Relaxed structures: Cd3Hg2S5

Biaxial strain was applied to Cd3Hg2S5 in the (001) plane. Positive strain is tensile. The atoms and the rest of the lattice relaxed, so that the only stress is the imposed one.

Cd3Hg2S5 (Imm2), -0.75% biaxial strain in the (001) plane, relaxed in HSE06 (VASP):
{"group": "Imm2", "cell": {"a": 4.146, "b": 20.714, "c": 5.973}, "sites": [["Cd", "2b", 0, 0.5, 0.0018], ["Cd", "4d", 0, 0.0997, 0.0006], ["Hg", "4d", 0, 0.3004, 0.9989], ["S", "2a", 0, 0, 0.7496], ["S", "4d", 0, 0.1995, 0.7513], ["S", "4d", 0, 0.4008, 0.7484]]}

Cd3Hg2S5 (Imm2), -0.75% biaxial strain in the (001) plane, relaxed in PBEsol (VASP):
{"group": "Imm2", "cell": {"a": 4.113, "b": 20.526, "c": 5.919}, "sites": [["Cd", "2a", 0, 0, 0.0012], ["Cd", "4d", 0, 0.4006, 0.0004], ["Hg", "4d", 0, 0.1993, 0.9997], ["S", "2b", 0, 0.5, 0.7485], ["S", "4d", 0, 0.0989, 0.7474], ["S", "4d", 0, 0.3006, 0.7526]]}

Cd3Hg2S5 (Imm2), -0.75% biaxial strain in the (001) plane, relaxed in r2SCAN (VASP):
{"group": "Imm2", "cell": {"a": 4.148, "b": 20.703, "c": 5.971}, "sites": [["Cd", "2a", 0, 0, 0.0021], ["Cd", "4d", 0, 0.4005, 0.0008], ["Hg", "4d", 0, 0.1994, 0.9987], ["S", "2b", 0, 0.5, 0.749], ["S", "4d", 0, 0.0988, 0.7476], ["S", "4d", 0, 0.3008, 0.7523]]}

Cd3Hg2S5 (Imm2), +0.75% biaxial strain in the (001) plane, relaxed in HSE06 (VASP):
{"group": "Imm2", "cell": {"a": 4.209, "b": 21.027, "c": 5.844}, "sites": [["Cd", "2a", 0, 0, 0.9984], ["Cd", "4d", 0, 0.4003, 0.9995], ["Hg", "4d", 0, 0.1995, 0.0007], ["S", "2b", 0, 0.5, 0.2505], ["S", "4d", 0, 0.0992, 0.2517], ["S", "4d", 0, 0.3004, 0.2486]]}

Cd3Hg2S5 (Imm2), +0.75% biaxial strain in the (001) plane, relaxed in PBEsol (VASP):
{"group": "Imm2", "cell": {"a": 4.176, "b": 20.836, "c": 5.787}, "sites": [["Cd", "2b", 0, 0.5, 0.0011], ["Cd", "4d", 0, 0.0995, 0.0003], ["Hg", "4d", 0, 0.3008, 0], ["S", "2a", 0, 0, 0.7484], ["S", "4d", 0, 0.1995, 0.7527], ["S", "4d", 0, 0.401, 0.7473]]}

Cd3Hg2S5 (Imm2), +0.75% biaxial strain in the (001) plane, relaxed in r2SCAN (VASP):
{"group": "Imm2", "cell": {"a": 4.211, "b": 21.016, "c": 5.836}, "sites": [["Cd", "2a", 0, 0, 0.0019], ["Cd", "4d", 0, 0.4005, 0.0007], ["Hg", "4d", 0, 0.1994, 0.9991], ["S", "2b", 0, 0.5, 0.749], ["S", "4d", 0, 0.0988, 0.7474], ["S", "4d", 0, 0.3007, 0.7524]]}

Cd3Hg2S5 (Imm2), +1.5% biaxial strain in the (001) plane, relaxed in HSE06 (VASP):
{"group": "Imm2", "cell": {"a": 4.24, "b": 21.183, "c": 5.779}, "sites": [["Cd", "2b", 0, 0.5, 0.0016], ["Cd", "4d", 0, 0.0997, 0.0005], ["Hg", "4d", 0, 0.3005, 0.9993], ["S", "2a", 0, 0, 0.7496], ["S", "4d", 0, 0.1996, 0.7514], ["S", "4d", 0, 0.4008, 0.7483]]}

Cd3Hg2S5 (Imm2), +1.5% biaxial strain in the (001) plane, relaxed in PBEsol (VASP):
{"group": "Imm2", "cell": {"a": 4.207, "b": 20.991, "c": 5.72}, "sites": [["Cd", "2a", 0, 0, 0.001], ["Cd", "4d", 0, 0.4005, 0.0002], ["Hg", "4d", 0, 0.1992, 0.0002], ["S", "2b", 0, 0.5, 0.7484], ["S", "4d", 0, 0.099, 0.7472], ["S", "4d", 0, 0.3005, 0.7527]]}

Cd3Hg2S5 (Imm2), +1.5% biaxial strain in the (001) plane, relaxed in r2SCAN (VASP):
{"group": "Imm2", "cell": {"a": 4.242, "b": 21.172, "c": 5.767}, "sites": [["Cd", "2b", 0, 0.5, 0.9981], ["Cd", "4d", 0, 0.0995, 0.9994], ["Hg", "4d", 0, 0.3006, 0.0008], ["S", "2a", 0, 0, 0.251], ["S", "4d", 0, 0.1993, 0.2476], ["S", "4d", 0, 0.4011, 0.2526]]}

Cd3Hg2S5 (Imm2), +1.5% biaxial strain in the (001) plane, other dimensions held, relaxed in HSE06 (VASP):
{"group": "Imm2", "cell": {"a": 4.24, "b": 21.183, "c": 5.91}, "sites": [["Cd", "2a", 0, 0, 0.0016], ["Cd", "4d", 0, 0.4003, 0.0005], ["Hg", "4d", 0, 0.1996, 0.9992], ["S", "2b", 0, 0.5, 0.7496], ["S", "4d", 0, 0.0992, 0.7484], ["S", "4d", 0, 0.3004, 0.7512]]}

Cd3Hg2S5 (Imm2), +1.5% biaxial strain in the (001) plane, other dimensions held, relaxed in PBEsol (VASP):
{"group": "Imm2", "cell": {"a": 4.207, "b": 20.991, "c": 5.854}, "sites": [["Cd", "2a", 0, 0, 0.999], ["Cd", "4d", 0, 0.4005, 0.9997], ["Hg", "4d", 0, 0.1993, 0.9999], ["S", "2b", 0, 0.5, 0.2515], ["S", "4d", 0, 0.099, 0.2526], ["S", "4d", 0, 0.3005, 0.2474]]}

Cd3Hg2S5 (Imm2), +1.5% biaxial strain in the (001) plane, other dimensions held, relaxed in r2SCAN (VASP):
{"group": "Imm2", "cell": {"a": 4.242, "b": 21.172, "c": 5.904}, "sites": [["Cd", "2b", 0, 0.5, 0.0018], ["Cd", "4d", 0, 0.0995, 0.0007], ["Hg", "4d", 0, 0.3006, 0.999], ["S", "2a", 0, 0, 0.749], ["S", "4d", 0, 0.1993, 0.7523], ["S", "4d", 0, 0.4012, 0.7475]]}
